Cd2AlPN4 (Pmn21)

This crystal was built from Mg2InPN4 (Pmn21) by replacing Mg by Cd, then replacing In by Al.

r2SCAN: meta-GGA DFT (our DFT code), gave the structure
HSE06: hybrid DFT (our DFT code), relaxed for itself
PBEsol: plane-wave DFT (our DFT code), relaxed for itself

Computing times, on virtual CPUs of a shared AMD EPYC server
Method | k-points | One run
r2SCAN (our DFT code) | 4×4×4 | 50 s on 1 CPU
PBEsol (our DFT code) | 4×4×4 | 35 s on 1 CPU
r2SCAN+rVV10 (VASP) | 4×4×4 | not given
MGGAC (VASP) | 4×4×4 | not given
SOGGA11-X (VASP) | 2×2×3 | not given
HSE06 (our DFT code) | 3×3×3 | 73 s on 1 CPU
One run is the wall time to compute the 16-atom cell from scratch, at fixed geometry with those k-points, plus any analysis of its bands, orbitals and charges, which differs between methods. Semilocal runs correct the energies, forces and stresses of HSE06 (our DFT code) for a coarse k-mesh, and a single run's time leaves them out.

The formation energy's elemental references include orthorhombic P. The HSE06 k-mesh is coarse, which can put its gap about 0.1 eV off.

data_Cd2AlPN4
_symmetry_space_group_name_H-M 'Pmn21'
_symmetry_Int_Tables_number 31
_cell_length_a 6.124
_cell_length_b 5.931
_cell_length_c 5.309
_cell_angle_alpha 90
_cell_angle_beta 90
_cell_angle_gamma 90
loop_
_atom_site_label
_atom_site_fract_x
_atom_site_fract_y
_atom_site_fract_z
N1 0 0.5833 0.8516
N2 0 0.3791 0.3115
N3 0.2306 0.2033 0.9282
Cd1 0.253 0.1677 0.5027
P1 0 0.3429 0.0058
Al1 0 0.6396 0.5039

Al has 4 N at 1.85 to 1.94 Å; Cd has 4 N at 2.24 to 2.27 Å; P has 4 N at 1.64 to 1.69 Å.

At 0 K, r2SCAN finds no imaginary vibration at the zone centre.

Property | r2SCAN | HSE06 | PBEsol
Band gap (eV) | 1.48 | 2.42 | 1.14
Formation energy (eV/atom) | −0.560 | −0.446 | −0.490
Volume per atom (Å³) | 12.05 | 12.00 | 11.97
Bulk modulus (GPa) | n/a | n/a | 170
Harmonic-mean electron mass (m_e) | 0.287 | 0.310 | 0.271
Harmonic-mean hole mass (m_e) | 1.33 | 1.31 | 1.26

In r2SCAN the gap is direct; the valence edge is mainly N p; the conduction edge is mainly Cd s and N s. SOGGA11-X typically makes a semiconductor's gap 1.6 eV too wide. The hybrid SOGGA11-X in the program VASP disagrees on the band gap, giving 4.39 eV.